TlLi3H8N4 (I-4)

This crystal was modelled from NaLi3H8N4 (I-4) by replacing Na by Tl.

How was it computed?
PBEsol: plane-wave DFT (VASP), gave the structure
HSE06@PBE: hybrid DFT (GPAW), at the PBEsol geometry
PET-OMAD-S: machine-learned potential, relaxed for itself

Computing times, on virtual CPUs of a shared server
Method | k-points | One run
PBEsol (VASP) | 5×5×5 | not given
r2SCAN (GPAW) | 5×5×5 | 9.2 min on 4 CPUs
HSE06@PBE (GPAW) | 3×3×3 | 3.6 min on 2 CPUs
PET-OMAD-S | n/a | under 1 s on 1 CPU
One run is the wall time to compute the 16-atom cell from scratch, at fixed geometry with those k-points, plus any analysis of its bands, orbitals and charges, which differs between methods.

A machine-learned potential finds that this structure, once disturbed, distorts and gains at least 9 meV per atom. The HSE06@PBE k-mesh misses a band edge, which was reached by a step of 0.31 eV along the PBEsol bands. Spin-orbit coupling is left out of the properties listed below, though the crystal holds Tl. In PBEsol, the conduction edge lies off the points of symmetry and was only roughly located, which at times puts the electron mass 10% or more off.

Where are the atoms?
The crystal is tetragonal (I-4). Its primitive cell in POSCAR format:
TlLi3H8N4
1.0
5.0189 0 0
0 5.0189 0
2.5094 2.5094 6.5433
H Li N Tl
8 3 4 1
Direct
0.5807 0.3329 0.1936
0.5265 0.4193 0.8064
0.6671 0.7742 0.8064
0.2258 0.4735 0.1936
0.7725 0.1135 0.2885
0.402 0.2275 0.7115
0.8865 0.061 0.7115
0.939 0.598 0.2885
0 0 0
0.4811 0.9811 0.0377
0.0189 0.5189 0.9623
0.6897 0.1649 0.1733
0.3382 0.3103 0.8267
0.8351 0.863 0.8267
0.137 0.6618 0.1733
0.25 0.75 0.5

What does the calculation predict?
Method | Band gap (eV) | Formation energy (eV/atom) | Volume per atom (Å³) | Harmonic-mean electron mass (m_e)
PBEsol | 1.67 | −0.430 | 10.30 | 1.283
HSE06@PBE | 2.70 | n/a | n/a | n/a
PET-OMAD-S | n/a | −0.428 | 10.38 | n/a

In PBEsol the gap is direct; the valence edge is mainly N p; the conduction edge is mainly N p and Tl p.

What is known of its stability?
At 0 K, PET-OMAD-S finds it unstable against strain.